Mg2Pt9Au (P4/mmm)

This crystal was modelled from Mg2Pt9Ni (P4/mmm) by replacing Ni by Ru, then replacing Ru by Au.

Method
r2SCAN: meta-GGA DFT (our DFT code), gave the structure
HSE06: hybrid DFT (our DFT code), relaxed for itself
PBEsol: plane-wave DFT (our DFT code), relaxed for itself
PET-OMat-S: machine-learned potential, relaxed for itself

Computing times, on virtual CPUs of a shared AMD EPYC server
Method | k-points | One run
r2SCAN (our DFT code) | 8×8×3 | 50 s on 1 CPU
PBEsol (our DFT code) | 8×8×3 | 36 s on 1 CPU
MS-B86bl (VASP) | 8×8×3 | not given
r2SCAN+SOC (our DFT code) | 8×8×3 | 79 s on 2 CPUs
HSE06 (our DFT code) | 8×8×3 | 56 s on 8 CPUs
PET-OMat-S | n/a | under 1 s on 1 CPU
One run is the wall time to compute the 12-atom cell from scratch, at fixed geometry with those k-points, plus any analysis of its bands, orbitals and charges, which differs between methods.

HSE06 tends to make a metal's bands too wide and its moments too large, so a GGA is often nearer to measurement. The density of states is a broadened average over interpolated bands, and can be 20% or more from the value at the Fermi level itself.

Properties
Property | r2SCAN | HSE06 | PBEsol | PET-OMat-S
Formation energy (eV/atom) | −0.411 | −0.453 | −0.370 | −0.385
Volume per atom (Å³) | 15.37 | 15.26 | 15.12 | 15.70
Bulk modulus (GPa) | 217 | 216 | 227 | 189
Density of states within 0.4 eV of E_F (states/eV per atom) | 0.74 | 0.61 | 0.77 | n/a
Shear modulus (GPa) | 68 | 64 | 76 | 60
Debye temperature from elasticity (K) | 262 | 254 | 276 | 247
Highest phonon at Γ (cm⁻¹) | n/a | n/a | 294 | 279

It has no band gap in r2SCAN, and the states at the Fermi level are mainly Pt d. It has none in HSE06 either.

Stability
At 0 K, PBEsol finds no imaginary vibration at the zone centre.

Structure
The crystal is tetragonal (P4/mmm). Its primitive cell in extended XYZ format, in Å:
12
Lattice="3.9294 0 0 0 3.9294 0 0 0 11.9414" pbc="T T T"
Mg 0 0 3.997
Mg 0 0 7.945
Au 0 0 0
Pt 1.965 1.965 0
Pt 0 1.965 5.971
Pt 1.965 0 5.971
Pt 1.965 1.965 4.019
Pt 1.965 1.965 7.923
Pt 0 1.965 2.055
Pt 0 1.965 9.886
Pt 1.965 0 2.055
Pt 1.965 0 9.886